Crystal record: Pt4Se3S5 (P3m1)

This crystal was modelled from PdSe2 (P-3m1) by replacing 62.5% of the Se by S in an ordered pattern, then replacing Pd by Pt.

How was it computed?
We optimised the atoms and lattice with plane-wave r2SCAN+D3(BJ) in our DFT code, keeping the symmetry. For comparison we relaxed it with the hybrid HSE06+D3(BJ) (our DFT code) and rVV10 (our DFT code).

Computing times, on virtual CPUs of a shared AMD EPYC server
Method | k-points | One run
r2SCAN+D3(BJ) (our DFT code) | 6×5×5 | 95 s on 1 CPU
rVV10 (our DFT code) | 6×5×5 | 60 s on 1 CPU
r2SCAN+rVV10 (VASP) | 6×5×5 | not given
mBEEF (VASP) | 6×5×5 | not given
sX-LDA (VASP) | 4×3×3 | not given
HSE06+D3(BJ) (our DFT code) | 6×5×5 | 4.3 min on 6 CPUs
One run is the wall time to compute the 12-atom cell from scratch, at fixed geometry with those k-points, plus any analysis of its bands, orbitals and charges, which differs between methods.

Spin-orbit coupling is left out of the properties listed below, though the crystal holds Pt. The formation energy's elemental references include the S8 molecule. HSE06+D3(BJ) (our DFT code): In tests on layered crystals, this functional made a layer's own lattice about 1% too small, and put the layers about 3% too close.

What does the calculation predict?
Property | r2SCAN+D3(BJ) | HSE06+D3(BJ) | rVV10
Band gap (eV) | 0.37 | 0.09 | 0.00
Formation energy (eV/atom) | −0.485 | −0.506 | −0.419
Volume per atom (Å³) | 19.46 | 17.69 | 20.09
Bulk modulus (GPa) | n/a | n/a | 53

In r2SCAN+D3(BJ) the valence edge is mainly S p and Se p; the conduction edge is mainly Pt d and S p.

What is known of its stability?
At 0 K, r2SCAN+D3(BJ) finds no imaginary vibration at the zone centre.

Where are the atoms?
The crystal is trigonal (P3m1). Its primitive cell in POSCAR format:
Pt4Se3S5
1.0
0 0 5.1584
7.2308 0 0
3.6154 6.2621 0
S Se Pt
5 3 4
Direct
0.2434 0.833 0.3335
0.2291 0.8333 0.8333
0.2434 0.3335 0.3335
0.2434 0.3335 0.833
0.7765 0.1667 0.1667
0.7467 0.1677 0.6661
0.7467 0.6661 0.1677
0.7467 0.6661 0.6661
0.0055 0.0017 0.0017
0.0055 0.0017 0.4966
0.0055 0.4966 0.0017
0.0075 0.5 0.5